SbB5N6 (P-6m2)

SbB5N6 was built from AlB5N6 (P-6m2; itself made from BN by substitution) by replacing Al by Sb.

Method
PBE+D3(BJ): plane-wave DFT (VASP), gave the structure

Computing times, on virtual CPUs of a shared server
Method | k-points | One run
PBE+D3(BJ) (VASP) | 14×14×2 | 2.7 min on 1 CPU
r2SCAN+rVV10 (VASP) | 14×14×2 | 12 min on 4 CPUs
One run is the wall time to compute the 12-atom cell from scratch, at fixed geometry with those k-points, plus any analysis of its bands, orbitals and charges, which differs between methods.

A machine-learned potential finds that this structure, once disturbed, distorts and gains at least 1550 meV per atom. The density of states is a broadened average over interpolated bands, and can be 20% or more from the value at the Fermi level itself.

Structure
The crystal is hexagonal (P-6m2). Its primitive cell in POSCAR format:
SbB5N6
1.0
2.8606 0 0
-1.4303 2.4774 0
0 0 18.6913
B N Sb
5 6 1
Direct
0 0 0.1393
0 0 0.5
0 0 0.3169
0 0 0.8607
0 0 0.6831
0.6667 0.3333 0
0.3333 0.6667 0.1438
0.6667 0.3333 0.317
0.3333 0.6667 0.5
0.6667 0.3333 0.683
0.3333 0.6667 0.8562
0 0 0

Properties
Property | PBE+D3(BJ)
Formation energy (eV/atom) | 0.681
Volume per atom (Å³) | 11.04
Density of states within 0.4 eV of E_F (states/eV per atom) | 0.16

It has no band gap in PBE+D3(BJ). The tight-binding model GFN1-xTB has no result, as it failed a test of convergence.

Stability
In PBE+D3(BJ) it is unstable against its elements.